Relaxed structures: TaNbW4

In TaNbW4, every Nb atom was replaced by Ti, Mo or Hf. Each began in the structure of TaNbW4, and the atoms and the lattice relaxed within its symmetry.

TaNbW4 (C2/m), relaxed in PBEsol (GPAW):
{"group": "C2/m", "cell": {"a": 10.113, "b": 3.183, "c": 6.37, "beta": 108.34}, "sites": [["Nb", "2c", 0, 0, 0.5], ["Ta", "2a", 0, 0, 0], ["W", "4i", 0.1696, 0.5, 0.3353], ["W", "4i", 0.1704, 0.5, 0.8347]]}

TaTiW4 (C2/m), relaxed in PBEsol (GPAW):
{"group": "C2/m", "cell": {"a": 10.095, "b": 3.158, "c": 6.312, "beta": 108.2}, "sites": [["Ta", "2a", 0, 0, 0], ["Ti", "2c", 0, 0, 0.5], ["W", "4i", 0.1709, 0.5, 0.8343], ["W", "4i", 0.1718, 0.5, 0.3373]]}

TaMoW4 (C2/m), relaxed in PBEsol (GPAW):
{"group": "C2/m", "cell": {"a": 10.025, "b": 3.168, "c": 6.337, "beta": 108.46}, "sites": [["Mo", "2c", 0, 0, 0.5], ["Ta", "2a", 0, 0, 0], ["W", "4i", 0.1679, 0.5, 0.8312], ["W", "4i", 0.1683, 0.5, 0.3367]]}

TaHfW4 (C2/m), relaxed in PBEsol (GPAW):
{"group": "C2/m", "cell": {"a": 10.305, "b": 3.193, "c": 6.397, "beta": 108.12}, "sites": [["Hf", "2c", 0, 0, 0.5], ["Ta", "2a", 0, 0, 0], ["W", "4i", 0.174, 0.5, 0.8405], ["W", "4i", 0.1745, 0.5, 0.334]]}

TaHfW4 (C2/m), held on the lattice of TaNbW4, relaxed in r2SCAN (VASP):
{"group": "C2/m", "cell": {"a": 10.188, "b": 3.203, "c": 6.407, "beta": 108.31}, "sites": [["Hf", "2c", 0, 0, 0.5], ["Ta", "2a", 0, 0, 0], ["W", "4i", 0.1736, 0.5, 0.8402], ["W", "4i", 0.1744, 0.5, 0.334]]}

TaHfW4 (C2/m), held on the lattice of TaNbW4, relaxed in PBEsol (GPAW):
{"group": "C2/m", "cell": {"a": 10.113, "b": 3.184, "c": 6.37, "beta": 108.34}, "sites": [["Hf", "2c", 0, 0, 0.5], ["Ta", "2a", 0, 0, 0], ["W", "4i", 0.1732, 0.5, 0.8399], ["W", "4i", 0.1736, 0.5, 0.3337]]}
